Relaxed structures: InGaAl4As6

One point defect at a time was put into InGaAl4As6: As vacancy (next to 2 Al, 1 Ga and 1 In); In interstitial; Ga interstitial. The perfect cell has 24 atoms. Its lattice was held, and the atoms relaxed.

InGaAl4As6 (P2), relaxed in r2SCAN (VASP):
{"group": "P2", "cell": {"a": 5.751, "b": 5.751, "c": 9.063, "beta": 108.5}, "sites": [["Al", "2e", 0.1693, 0.4998, 0.3385], ["Al", "2e", 0.3325, 0.9999, 0.6649], ["As", "1b", 0, 0.2452, 0.5], ["As", "1d", 0.5, 0.7545, 0.5], ["As", "2e", 0.1727, 0.7378, 0.8242], ["As", "2e", 0.3488, 0.2623, 0.1757], ["Ga", "1c", 0.5, 0.5005, 0], ["In", "1a", 0, 0.0001, 0]]}

InGaAl4As6 (P2), relaxed in PBEsol (VASP):
{"group": "P2", "cell": {"a": 5.751, "b": 5.751, "c": 9.058, "beta": 108.51}, "sites": [["Al", "2e", 0.1693, 0.5001, 0.3386], ["Al", "2e", 0.3327, 0.0001, 0.6654], ["As", "1b", 0, 0.2453, 0.5], ["As", "1d", 0.5, 0.7549, 0.5], ["As", "2e", 0.1732, 0.7375, 0.8249], ["As", "2e", 0.3482, 0.2624, 0.1751], ["Ga", "1c", 0.5, 0.4999, 0], ["In", "1a", 0, 0.9999, 0]]}

A neutral As vacancy (next to 2 Al, 1 Ga and 1 In) in InGaAl4As6 (P2), 24-atom cell, spin-polarized, relaxed in r2SCAN (VASP):
23
Lattice="0.0001 -8.1325 0 -8.1325 0.0001 0 2.0331 2.0331 -8.595" pbc="T T T"
Ga -6.117 -2.023 -8.473
Ga -1.59 -6.091 -8.3
As -6.059 0.104 -7.255
As -6.09 -4.152 -7.242
As -2.088 -4.116 -6.998
As -2.068 0.05 -7.028
Al 0.074 0.034 -5.767
Al 0.065 -4.099 -5.731
Al -4.18 0.021 -5.668
Al -4.233 -4.097 -5.638
As -0.054 -2.016 -4.357
As -0.063 -6.124 -4.291
As -4.242 -6.128 -4.171
As -4.196 -2.022 -4.233
Al -2.123 -6.096 -2.893
Al -2.104 -2.043 -2.916
Al -6.272 -2.004 -2.778
Al -6.299 -6.135 -2.71
As -1.927 -4.065 -1.502
As -2.007 -0.006 -1.517
As -6.262 -4.053 -1.439
In -7.478 0.016 -0.697
In -4.072 -4.072 -0.033

A neutral As vacancy (next to 2 Al, 1 Ga and 1 In) in InGaAl4As6 (P2), 24-atom cell, spin-polarized, relaxed in PBEsol (VASP):
23
Lattice="0.0003 -8.1329 0 -8.1329 0.0003 0 2.0331 2.0331 -8.5898" pbc="T T T"
Ga -6.109 -2.024 -8.461
Ga -1.602 -6.086 -8.299
As -6.087 -4.171 -7.259
As -6.053 0.122 -7.273
As -2.094 -4.109 -6.987
As -2.073 0.046 -7.031
Al 0.077 0.042 -5.778
Al 0.073 -4.106 -5.733
Al -4.182 0.024 -5.664
Al -4.244 -4.099 -5.627
As -0.05 -2.013 -4.364
As -0.061 -6.128 -4.285
As -4.254 -6.131 -4.156
As -4.208 -2.018 -4.225
Al -2.124 -6.097 -2.89
Al -2.103 -2.041 -2.917
Al -6.279 -1.98 -2.761
Al -6.305 -6.166 -2.683
As -1.915 -4.064 -1.495
As -1.99 -0.006 -1.508
As -6.263 -4.054 -1.44
In -7.47 0.013 -0.701
In -4.07 -4.073 -0.039

A neutral In interstitial in InGaAl4As6 (P2), 24-atom cell, relaxed in r2SCAN (VASP):
25
Lattice="0.0001 -8.1325 0 -8.1325 0.0001 0 2.0331 2.0331 -8.595" pbc="T T T"
As -1.969 -4.171 -7.187
Ga 0.115 -2.037 -7.184
As -1.966 0.124 -7.221
As -5.95 -4.068 -7.061
As -5.935 0.043 -7.064
Al -3.894 0.065 -5.77
Al 0.063 0.095 -5.771
Al -3.921 -4.092 -5.748
Al 0.071 -4.128 -5.706
As -3.891 -2.002 -4.454
As -3.915 -6.091 -4.353
As 0.073 -6.117 -4.309
As 0.062 -1.978 -4.327
Al -5.963 -6.173 -3.065
Al -5.94 -1.914 -3.125
Al -1.965 -1.998 -2.951
Al -1.948 -6.102 -2.921
As -5.983 -4.032 -1.937
As -1.907 -4.045 -1.618
As -5.901 0.009 -1.62
As -2.022 0.01 -1.557
In -4.147 -4.061 -0.186
In -7.798 -4.038 -0.163
In -8.009 0.018 -0.1
Ga -3.982 0.015 -0.111

A neutral In interstitial in InGaAl4As6 (P2), 24-atom cell, relaxed in PBEsol (VASP):
25
Lattice="0.0003 -8.1329 0 -8.1329 0.0003 0 2.0331 2.0331 -8.5898" pbc="T T T"
Ga 0.114 -2.032 -7.257
As -1.95 -4.142 -7.181
As -1.949 0.117 -7.234
As -5.963 -4.059 -7.06
As -5.951 0.019 -7.059
Al -3.886 0.046 -5.773
Al -3.921 -4.085 -5.741
Al 0.077 -4.118 -5.675
Al 0.053 0.093 -5.748
As -3.905 -6.1 -4.361
As -3.885 -2.005 -4.443
As 0.067 -6.118 -4.289
As 0.053 -1.974 -4.329
Al -5.956 -6.211 -3.068
Al -5.942 -1.877 -3.132
Al -1.953 -6.1 -2.904
Al -1.965 -2.001 -2.931
As -5.987 -4.033 -1.998
As -1.904 -4.045 -1.586
As -5.906 0.005 -1.576
As -2.025 0.01 -1.549
In -4.188 -4.054 -0.213
In -7.753 -4.049 -0.176
Ga -3.967 -8.1 -0.093
In -8.031 0.01 -0.079

A neutral Ga interstitial in InGaAl4As6 (P2), 24-atom cell, relaxed in r2SCAN (VASP):
25
Lattice="0.0001 -8.1325 0 -8.1325 0.0001 0 2.0331 2.0331 -8.595" pbc="T T T"
Ga -0.102 -6.085 -7.239
As -2.168 -4.107 -7.141
As -6.16 -3.948 -7.127
As -6.156 -0.111 -7.142
As -2.198 0.045 -7.128
Al -4.15 -4.044 -5.74
Al -0.11 -4.006 -5.697
Al -0.104 -0.064 -5.735
Al -4.18 -0.032 -5.7
As -4.148 -6.08 -4.372
As -0.101 -6.121 -4.306
As -4.103 -2.063 -4.312
As -0.106 -2.018 -4.293
Al -6.168 -6.051 -3.004
Al -6.158 -2.091 -2.996
Al -2.14 -6.085 -2.933
Al -2.117 -2.04 -2.886
As -6.028 -0.002 -1.742
As -6.283 -4.073 -1.587
As -2.017 -4.073 -1.539
As -2.173 0.014 -1.546
In -4.167 -4.061 -0.088
Ga -0.063 -4.069 -0.059
In -7.992 0.008 -0.134
Ga -4.267 -0.001 -0.1

A neutral Ga interstitial in InGaAl4As6 (P2), 24-atom cell, relaxed in PBEsol (VASP):
25
Lattice="0.0003 -8.1329 0 -8.1329 0.0003 0 2.0331 2.0331 -8.5898" pbc="T T T"
Ga -0.067 -6.082 -7.243
As -2.155 -4.123 -7.149
As -6.178 -3.968 -7.128
As -6.166 -0.103 -7.134
As -2.192 0.074 -7.126
Al -4.152 -4.063 -5.757
Al -0.12 -3.993 -5.68
Al -0.112 -0.065 -5.719
Al -4.182 -0.027 -5.693
As -4.149 -6.078 -4.368
As -0.108 -6.114 -4.306
As -4.095 -2.076 -4.327
As -0.119 -2.011 -4.271
Al -6.171 -6.02 -3.006
Al -6.154 -2.118 -3.008
Al -2.148 -6.091 -2.926
Al -2.129 -2.039 -2.867
As -6.012 -0.001 -1.789
As -6.282 -4.069 -1.548
As -2.017 -4.079 -1.531
As -2.175 0.016 -1.517
In -7.958 -0.006 -0.162
In -4.151 -4.053 -0.072
Ga -4.285 0.003 -0.118
Ga -0.079 -4.073 -0.043
